Relaxed structures: WCoNi2Si5

Films of WCoNi2Si5 with (11-20) faces were cut to different thicknesses. Each has the bulk's composition, and bare surfaces. Indices refer to the conventional cell of the ordered crystal (P3m1). The in-plane lattice was held at the bulk's, and all atoms relaxed.

WCoNi2Si5 (P3m1), relaxed in PBEsol (GPAW):
{"group": "P3m1", "cell": {"a": 3.743, "c": 9.853}, "sites": [["Co", "1a", 0, 0, 0.0036], ["Ni", "1b", "1/3", "2/3", 0.679], ["Ni", "1c", "2/3", "1/3", 0.3136], ["Si", "1a", 0, 0, 0.2404], ["Si", "1a", 0, 0, 0.7707], ["Si", "1b", "1/3", "2/3", 0.9191], ["Si", "1c", "2/3", "1/3", 0.0761], ["Si", "1c", "2/3", "1/3", 0.5775], ["W", "1b", "1/3", "2/3", 0.42]]}

The (11-20) surface of WCoNi2Si5 (P3m1), 3.7 Å film, relaxed in r2SCAN (VASP):
18
Lattice="9.851 0 0 0 6.4772 0 0 0 14.8681" pbc="T T F"
Ni 7.35 4.914 6.152
Si 7.485 2.659 6.439
Co 9.621 3.446 6.381
Si 0.611 1.272 6.512
Si 2.01 3.299 6.516
Si 9.342 5.705 6.451
Ni 2.92 1.152 6.632
Si 4.089 5.724 6.946
W 5.826 0.976 7.109
W 5.826 4.215 7.759
Si 4.089 2.486 7.923
Ni 2.92 4.391 8.236
Si 2.01 0.06 8.352
Si 9.342 2.467 8.417
Si 0.611 4.511 8.357
Si 7.485 5.897 8.429
Co 9.621 0.207 8.487
Ni 7.35 1.676 8.716

The (11-20) surface of WCoNi2Si5 (P3m1), 3.7 Å film, relaxed in PBEsol (GPAW):
18
Lattice="9.853 0 0 0 6.4828 0 0 0 14.8681" pbc="T T F"
Ni 7.329 4.936 6.171
Si 7.488 2.645 6.418
Co 9.612 3.478 6.384
Si 9.332 5.741 6.436
Si 0.606 1.306 6.501
Si 2.021 3.325 6.497
Ni 2.925 1.135 6.616
Si 4.102 5.684 6.935
W 5.85 0.923 7.088
W 5.85 4.164 7.78
Si 4.102 2.442 7.933
Ni 2.925 4.377 8.253
Si 2.021 0.084 8.372
Si 9.332 2.499 8.432
Si 0.606 4.547 8.368
Si 7.488 5.886 8.45
Co 9.612 0.237 8.484
Ni 7.329 1.694 8.697

The (11-20) surface of WCoNi2Si5 (P3m1), 5.6 Å film, relaxed in r2SCAN (VASP):
27
Lattice="9.851 0 0 0 6.4772 0 0 0 16.7362" pbc="T T F"
Si 0.744 0.894 6.27
Si 2.149 3.163 6.53
Si 7.396 3.256 6.465
Si 8.955 5.343 6.472
Ni 3.051 1.034 6.594
Co 9.747 3.178 6.564
Ni 6.648 5.401 6.551
Si 4.355 5.653 6.942
W 5.686 1.38 7.154
Si 2.082 0.011 8.368
Si 0.216 2.054 8.368
Ni 7.938 2.202 8.368
Si 3.678 2.278 8.368
W 5.725 3.869 8.368
Si 0.659 4.409 8.368
Ni 3.031 4.42 8.368
Si 7.451 6.402 8.368
Co 9.671 6.432 8.368
W 5.686 1.38 9.583
Si 4.355 5.653 9.795
Ni 3.051 1.034 10.143
Si 2.149 3.163 10.206
Co 9.747 3.178 10.172
Ni 6.648 5.401 10.185
Si 7.396 3.256 10.271
Si 8.955 5.343 10.265
Si 0.744 0.894 10.467

The (11-20) surface of WCoNi2Si5 (P3m1), 5.6 Å film, relaxed in PBEsol (GPAW):
27
Lattice="9.853 0 0 0 6.4828 0 0 0 16.7362" pbc="T T F"
Si 0.739 0.893 6.239
Si 8.957 5.358 6.446
Si 2.154 3.177 6.526
Si 7.397 3.265 6.513
Ni 6.641 5.407 6.528
Ni 3.06 1.034 6.586
Co 9.739 3.177 6.561
Si 4.35 5.643 6.929
W 5.686 1.356 7.176
Si 2.08 0.027 8.368
Si 0.294 2.064 8.368
Ni 7.98 2.156 8.368
Si 3.687 2.29 8.368
W 5.723 3.905 8.368
Si 0.631 4.435 8.368
Ni 3.017 4.436 8.368
Si 7.433 6.367 8.368
Co 9.65 6.458 8.368
W 5.686 1.356 9.56
Si 4.35 5.643 9.807
Ni 3.06 1.034 10.15
Si 2.154 3.177 10.21
Co 9.739 3.177 10.175
Si 7.397 3.265 10.224
Ni 6.641 5.407 10.209
Si 8.957 5.358 10.29
Si 0.739 0.893 10.497

The (11-20) surface of WCoNi2Si5 (P3m1), 7.5 Å film, relaxed in r2SCAN (VASP):
36
Lattice="9.851 0 0 0 6.4772 0 0 0 18.6044" pbc="T T F"
Si 7.442 3.147 6.421
Ni 6.649 5.453 6.425
W 5.736 1.197 6.491
Si 2.249 3.214 6.458
Co 9.807 3.238 6.52
Si 8.943 5.344 6.497
Si 0.86 1.135 6.615
Ni 3.187 1.13 6.662
Si 4.207 5.568 6.675
Si 9.086 2.131 8.336
Si 0.797 4.277 8.346
W 5.767 4.298 8.277
Si 7.507 6.442 8.294
Ni 6.759 2.106 8.44
Si 4.259 2.159 8.383
Ni 3.216 4.309 8.392
Si 2.232 6.441 8.387
Co 9.806 6.421 8.375
Ni 3.216 1.071 10.212
Si 2.232 3.202 10.217
Co 9.806 3.183 10.229
Ni 6.759 5.344 10.165
Si 4.259 5.398 10.222
Si 0.797 1.038 10.259
W 5.767 1.059 10.327
Si 7.507 3.203 10.311
Si 9.086 5.369 10.268
Si 4.207 2.329 11.929
Ni 3.187 4.369 11.943
Si 0.86 4.373 11.989
Co 9.807 -0.001 12.085
Si 8.943 2.105 12.107
W 5.736 4.436 12.113
Si 2.249 6.453 12.146
Ni 6.649 2.215 12.179
Si 7.442 6.386 12.183

The (11-20) surface of WCoNi2Si5 (P3m1), 7.5 Å film, relaxed in PBEsol (GPAW):
36
Lattice="9.853 0 0 0 6.4828 0 0 0 18.6044" pbc="T T F"
Si 7.435 3.145 6.415
Ni 6.639 5.449 6.425
W 5.735 1.189 6.509
Si 2.263 3.229 6.454
Co 9.809 3.241 6.51
Si 8.944 5.352 6.484
Si 0.865 1.132 6.597
Ni 3.199 1.135 6.654
Si 4.206 5.567 6.675
Si 9.089 2.137 8.335
Si 0.796 4.28 8.345
W 5.768 4.298 8.286
Si 7.497 6.447 8.29
Ni 6.761 2.114 8.44
Si 4.253 2.163 8.393
Ni 3.222 4.314 8.386
Co 9.806 6.427 8.369
Si 2.244 6.452 8.39
Ni 3.222 1.072 10.218
Si 2.244 3.211 10.214
Co 9.806 3.186 10.235
Si 4.253 5.404 10.211
Ni 6.761 5.355 10.164
Si 0.796 1.038 10.26
W 5.768 1.057 10.318
Si 7.497 3.205 10.314
Si 9.089 5.378 10.27
Si 4.206 2.326 11.93
Si 0.865 4.373 12.007
Ni 3.199 4.376 11.951
Co 9.809 -0.001 12.095
Si 8.944 2.111 12.12
W 5.735 4.43 12.095
Si 2.263 6.47 12.15
Ni 6.639 2.208 12.179
Si 7.435 6.386 12.19
